Computed properties of CaGa2SiP3N (Cm)

This crystal was modelled from CaGa2SiN4 (I-42m) by replacing 75% of the N by P in an ordered pattern.

How was it computed?
We optimised the atoms and lattice with plane-wave r2SCAN in our DFT code, keeping the symmetry. We then ran the hybrid HSE06 (our DFT code) on the result. For comparison we relaxed it with PBEsol (our DFT code).

Computing times, on virtual CPUs of a shared AMD EPYC server
Method | k-points | One run
r2SCAN (our DFT code) | 7×7×7 | 1.9 min on 1 CPU
PBEsol (our DFT code) | 7×7×7 | 69 s on 1 CPU
r2SCAN+D4 (our DFT code) | 7×7×7 | 87 s on 1 CPU
OFR2 (VASP) | 7×7×7 | not given
HSE06 (our DFT code) | 4×4×4 | 75 s on 1 CPU
One run is the wall time to compute the 8-atom cell from scratch, at fixed geometry with those k-points, plus any analysis of its bands, orbitals and charges, which differs between methods.

The formation energy's elemental references include orthorhombic P.

What does the calculation predict?
Property | r2SCAN | HSE06 | PBEsol
Band gap (eV) | 0.73 | 1.19 | 0.35
Formation energy (eV/atom) | −0.583 | n/a | −0.504
Volume per atom (Å³) | 18.44 | n/a | 18.09
Bulk modulus (GPa) | n/a | n/a | 78
Harmonic-mean electron mass (m_e) | 0.186 | n/a | 0.176
Harmonic-mean hole mass (m_e) | n/a | n/a | 0.56

In r2SCAN the gap is indirect; the valence edge is mainly P p.

What is known of its stability?
At 0 K, r2SCAN finds no imaginary vibration at the zone centre.

Where are the atoms?
{"space_group": "Cm (No. 8)", "abc_angstrom": [8.274, 7.564, 6.05], "angles": [90, 128.81, 90], "sites": [["P", "4b", 0.3573, 0.2328, 0.7255], ["P", "2a", 0.8088, 0, 0.2073], ["N", "2a", 0.4217, 0, 0.2531], ["Si", "2a", 0.4747, 0, 0.0174], ["Ca", "2a", 0.0919, 0, 0.1238], ["Ga", "4b", 0.4942, 0.2268, 0.4736]]}